Ba2LuVO6 (Fm-3m)

The starting structure is that of Ba2YNbO6 (Fm-3m), with Nb replaced by V, and Y replaced by Lu. With the Lu_3 pseudopotential, Lu's bonds to O and F come out up to about 1% shorter than in all-electron runs with the same functional, and volumes up to 4% smaller.

Method
VASP relaxed the atoms and the lattice in PBE+U, with PBE PAW potentials (O, V_pv, Ba_sv_GW, Lu_3), a 520 eV cutoff, Gaussian smearing of 0.05 eV, U = 3.25 eV on V d and 5×5×5 k-points along the computed cell's own vectors. r2SCAN was run once at that geometry, with no U, from the same starting spins. The spins are collinear and spin–orbit coupling is left out, so no moment has an orbital part. An atom's moment is the part within a sphere round it, so the atoms' moments needn't add up to the cell's.

Computing times, on virtual CPUs of a shared Intel Xeon server
Method | k-points | Work | Runs | Total CPU time
PBE+U (VASP) | 5×5×5 | 1 cell of 10 atoms, relaxed | 6 | 1.9 h
r2SCAN (VASP) | 5×5×5 | 1 cell of 10 atoms, fixed geometry | 1 | 5.4 min
A total includes any relaxation, mostly from another method's geometry, and further runs for band edges, spin states, other properties or references, whose cells and meshes can differ.

The PBE+U formation energy is against the pure elements, each relaxed by the same method but with no U on V. It includes the fitted corrections of Wang et al. (2021) that the Materials Project uses: −0.687 eV for each O and −1.700 eV for each V. In a test on known compounds, such values lay typically 0.05 eV per atom from measured enthalpies, and over 0.18 in one case of ten. It doesn't show whether the crystal is stable against other compounds.

Structure
The crystal is cubic, Fm-3m (No. 225), with a = 8.241 Å. These and the sites are of the conventional cell, and the computed one has 10 atoms.

Element | Site | Position | Spin moment in PBE+U (μB) | Spin moment in r2SCAN (μB)
O | 24e | 0, 0, 0.2666 | 0.00 | 0.00
V | 4b | 0, 0, 1/2 | 0.00 | 0.00
Ba | 8c | 1/4, 1/4, 1/4 | 0.00 | 0.00
Lu | 4a | 0, 0, 0 | 0.00 | 0.00

Results
Property | Method and value
Net spin moment of the 10-atom cell | PBE+U gives 0.00 μB, r2SCAN gives 0.00 μB
Formation energy | PBE+U gives −3.250 eV/atom
Volume | PBE+U gives 13.99 Å³ per atom

In PBE+U the state given has no atom with a moment of 0.1 μB or more, and a gap at the computed k-points. Its spins started with sizes of 3 μB on V. The crystal was first relaxed from a start with parallel spins, and two other patterns of signs were then tried at that geometry. Both ended with much the same moments as the first. An order that wasn't tried may lie lower. The relaxation kept the symmetry of the atoms and their starting spins. Any distortions of under 0.02 Å were then averaged out.